Relaxed structures from a DFT study of InGaZnO4 (R3m) with Sr on 25% of the Zn sites (3.1×10²¹ cm⁻³); crystal with Ga and Zn in separate layers, periodic array of neutral dopants, at the undoped r2SCAN lattice

They can include metastable forms, forms that only their symmetry keeps from distorting, and reference structures, such as a clean host or a free molecule. Many lattices were held, and may come from another functional.

A doped cell at another concentration (9 Ga, 9 In, 36 O, 1 Sr and 8 Zn atoms), relaxed in r2SCAN on the undoped crystal's lattice:
63
Lattice="-4.966 8.6013 0 9.932 0 0 4.966 -0.9557 -8.5883" pbc="T T T"
Zn 4.969 -0.95 -8.57
Zn 9.936 1.899 -8.556
O 8.279 0.944 -8.021
O 11.593 0.946 -8.022
O 4.97 0.983 -8.045
O 9.937 3.833 -8.02
O 1.665 6.669 -8.034
O 8.273 6.668 -8.034
O 4.97 6.912 -7.966
O 3.042 3.678 -7.932
O 6.905 3.672 -7.928
Ga 4.969 0.956 -6.054
O 9.935 1.888 -6.131
Ga 9.936 3.807 -6.078
O 4.971 4.761 -6.144
Ga 1.668 6.703 -6.071
Ga 8.271 6.703 -6.071
O 0.003 7.655 -6.104
O 3.307 7.655 -6.051
O 6.632 7.656 -6.052
Ga 8.282 0.945 -6.044
Ga 11.589 0.947 -6.045
O 3.318 1.868 -6.015
O 6.621 1.866 -6.012
Ga 3.28 3.787 -6.038
Ga 6.662 3.785 -6.036
O 1.64 4.8 -5.95
Ga 4.969 6.717 -6.041
O 8.301 4.801 -5.949
O 0.005 3.71 -4.154
O 1.642 0.964 -4.084
O 4.969 0.977 -4.09
O 8.298 0.963 -4.083
O 3.364 3.801 -4.111
O 6.576 3.801 -4.11
O 4.97 6.668 -4.103
O -1.695 6.758 -4.144
O 1.7 6.757 -4.144
In 1.672 4.771 -3.226
In 8.269 4.772 -3.225
In 0.003 7.673 -3.131
In 3.311 1.905 -3.016
In 6.628 1.905 -3.014
In 9.936 1.903 -2.994
In 4.969 4.776 -2.998
In 3.319 7.651 -3.039
In 6.62 7.652 -3.038
O 0.004 5.717 -2.329
O 3.318 -0.014 -1.975
O 6.62 -0.014 -1.976
O 1.66 2.908 -1.991
O 8.279 2.907 -1.992
O 3.281 5.727 -2.005
O 6.657 5.727 -2.006
O 9.935 -0.016 -1.949
O 4.969 2.867 -1.946
Sr 0.011 5.668 -0.082
Zn 3.373 5.734 -0.053
Zn 6.571 5.734 -0.054
Zn 3.297 0.034 -0.015
Zn 6.642 0.036 -0.015
Zn 1.703 2.811 -0.034
Zn 8.237 2.815 -0.034

A doped cell (Ga4In4SrZn3O16), relaxed in r2SCAN on the undoped crystal's lattice:
{"group": "R3m", "cell": {"a": 6.621, "c": 25.765}, "sites": [["Ga", "3a", 0, 0, 0.5691], ["Ga", "9b", 0.1677, 0.3354, 0.9006], ["In", "3a", 0, 0, 0.7818], ["In", "9b", 0.1683, 0.3366, 0.1233], ["O", "3a", 0, 0, 0.0906], ["O", "3a", 0, 0, 0.4925], ["O", "3a", 0, 0, 0.6456], ["O", "3a", 0, 0, 0.9063], ["O", "9b", 0.0037, 0.5018, 0.0769], ["O", "9b", 0.0156, 0.5078, 0.4934], ["O", "9b", 0.1695, 0.339, 0.2308], ["O", "9b", 0.1865, 0.3729, 0.974], ["Sr", "3a", 0, 0, 0.0038], ["Zn", "9b", 0.0031, 0.5016, 0.0012]]}
